Relaxed structures: Ta2NbN3

Biaxial strain was applied to Ta2NbN3 in the (10-10) plane. Positive strain is tensile. The atoms and the rest of the lattice relaxed, so that the only stress is the imposed one.

Ta2NbN3 (P-6), -0.75% biaxial strain in the (10-10) plane, relaxed in PBE (VASP):
{"group": "Pm", "cell": {"a": 5.196, "b": 2.9, "c": 5.246, "beta": 119.68}, "sites": [["N", "1a", 0.0595, 0, 0.3361], ["N", "1a", 0.2776, 0, 0.9411], ["N", "1a", 0.6645, 0, 0.7228], ["Nb", "1b", 0, 0.5, 0.0005], ["Ta", "1a", 0.6657, 0, 0.3333], ["Ta", "1b", 0.3328, 0.5, 0.6662]]}

Ta2NbN3 (P-6), -1.5% biaxial strain in the (10-10) plane, relaxed in PBE (VASP):
{"group": "Pm", "cell": {"a": 5.156, "b": 2.878, "c": 5.259, "beta": 119.35}, "sites": [["N", "1a", 0.0601, 0, 0.3361], ["N", "1a", 0.278, 0, 0.9411], ["N", "1a", 0.6652, 0, 0.7229], ["Nb", "1b", 0.9999, 0.5, 0.001], ["Ta", "1a", 0.6647, 0, 0.3332], ["Ta", "1b", 0.3321, 0.5, 0.6657]]}

Ta2NbN3 (P-6), -2.25% biaxial strain in the (10-10) plane, relaxed in PBE (VASP):
{"group": "Pm", "cell": {"a": 5.117, "b": 2.856, "c": 5.272, "beta": 119.02}, "sites": [["N", "1a", 0.0608, 0, 0.3361], ["N", "1a", 0.2784, 0, 0.9411], ["N", "1a", 0.666, 0, 0.7229], ["Nb", "1b", 0.9998, 0.5, 0.0015], ["Ta", "1a", 0.6635, 0, 0.3331], ["Ta", "1b", 0.3315, 0.5, 0.6652]]}

Ta2NbN3 (P-6), -2.25% biaxial strain in the (10-10) plane, other dimensions held, relaxed in PBE (VASP):
{"group": "Pm", "cell": {"a": 5.117, "b": 2.856, "c": 5.206, "beta": 119.44}, "sites": [["N", "1a", 0.0588, 0, 0.7244], ["N", "1a", 0.2746, 0, 0.3356], ["N", "1a", 0.6636, 0, 0.9401], ["Nb", "1b", 0.001, 0.5, 0.001], ["Ta", "1a", 0.6684, 0, 0.3332], ["Ta", "1b", 0.3336, 0.5, 0.6658]]}
